Monoclinic CoNiSnS4 from first principles

The starting structure is that of FeTi2S4 (C2/m), with Fe replaced by Ni and Ti replaced by equal parts of Co and Sn in one ordered arrangement.

The geometry is from PBEsol (VASP, 500 eV cutoff) under symmetry constraints. Single-point runs followed with r2SCAN (VASP). Values from the machine-learned potential MACE-MPA-0 follow a separate relaxation.

Computing times, on virtual CPUs of a shared server
Method | k-points | One run
PBEsol (VASP) | 11×7×11 | 2.5 min on 6 CPUs
r2SCAN (VASP) | 11×7×11 | 5.7 min on 8 CPUs
MACE-MPA-0 | n/a | under 1 s on 1 CPU
One run is the wall time to compute the 7-atom cell from scratch, at fixed geometry with those k-points, plus any analysis of its bands, orbitals and charges, which differs between methods.

A machine-learned potential finds that this structure, once disturbed, distorts and gains at least 8 meV per atom. The density of states is a broadened average over interpolated bands, and can be 20% or more from the value at the Fermi level itself. The properties listed below are for a state with no moment on Co or Ni. The formation energy's elemental references include the S8 molecule.

The crystal is monoclinic (Cm). Its primitive cell in POSCAR format:
CoNiSnS4
1.0
0 3.5238 0
-1.9684 0 5.9236
5.768 -1.7619 0.5397
S Co Ni Sn
4 1 1 1
Direct
0.1246 0.8798 0.2492
0.8522 0.1325 0.7044
0.6286 0.3141 0.2572
0.362 0.565 0.724
0.2485 0.219 0.4969
0.036 0.1653 0.072
0.7481 0.7242 0.4963

Formation energy (eV/atom): PBEsol gives −0.405, MACE-MPA-0 gives −0.331
Volume per atom (Å³): PBEsol gives 17.73, MACE-MPA-0 gives 18.62
Bulk modulus (GPa): MACE-MPA-0 gives 65
Density of states at E_F (states/eV per atom): PBEsol gives 0.40, r2SCAN gives 0.31

It has no band gap in PBEsol, and the states at the Fermi level are mainly Ni d, Co d and S p.

At 0 K, MACE-MPA-0 finds no imaginary vibration in a supercell of 56 atoms.